Relaxed structures: Sr3Nb2TiO9

A uniaxial stress strained Sr3Nb2TiO9 along [0001]. Positive strain is tensile. Indices refer to the conventional cell of the ordered crystal (P-3m1). On the cubic axes of the simpler crystal in which Ti and Nb aren't told apart, [0001] is of the type <111>. The atoms and the rest of the lattice relaxed, so that the only stress is the imposed one.

Sr3Nb2TiO9 (P-3m1), -0.75% uniaxial strain along [0001], relaxed in PBEsol (VASP):
{"group": "P-3m1", "cell": {"a": 5.638, "c": 6.844}, "sites": [["Nb", "2d", "1/3", "2/3", 0.1716], ["O", "3e", 0, 0.5, 0], ["O", "6i", 0.1653, 0.3307, 0.3352], ["Sr", "1a", 0, 0, 0], ["Sr", "2d", "1/3", "2/3", 0.662], ["Ti", "1b", 0, 0, 0.5]]}

Sr3Nb2TiO9 (P-3m1), +0.75% uniaxial strain along [0001], relaxed in PBEsol (VASP):
{"group": "P-3m1", "cell": {"a": 5.612, "c": 6.947}, "sites": [["Nb", "2d", "1/3", "2/3", 0.1714], ["O", "3e", 0, 0.5, 0], ["O", "6i", 0.1654, 0.3309, 0.3352], ["Sr", "1a", 0, 0, 0], ["Sr", "2d", "1/3", "2/3", 0.6605], ["Ti", "1b", 0, 0, 0.5]]}

Sr3Nb2TiO9 (P-3m1), +1.5% uniaxial strain along [0001], relaxed in PBEsol (VASP):
{"group": "P-3m1", "cell": {"a": 5.598, "c": 6.999}, "sites": [["Nb", "2d", "1/3", "2/3", 0.1713], ["O", "3e", 0, 0.5, 0], ["O", "6i", 0.1655, 0.331, 0.3353], ["Sr", "1a", 0, 0, 0], ["Sr", "2d", "1/3", "2/3", 0.6597], ["Ti", "1b", 0, 0, 0.5]]}

Sr3Nb2TiO9 (P-3m1), +1.5% uniaxial strain along [0001], other dimensions held, relaxed in PBEsol (VASP):
{"group": "P-3m1", "cell": {"a": 5.625, "c": 6.999}, "sites": [["Nb", "2d", "1/3", "2/3", 0.1713], ["O", "3e", 0, 0.5, 0], ["O", "6i", 0.1656, 0.3312, 0.3352], ["Sr", "1a", 0, 0, 0], ["Sr", "2d", "1/3", "2/3", 0.6599], ["Ti", "1b", 0, 0, 0.5]]}
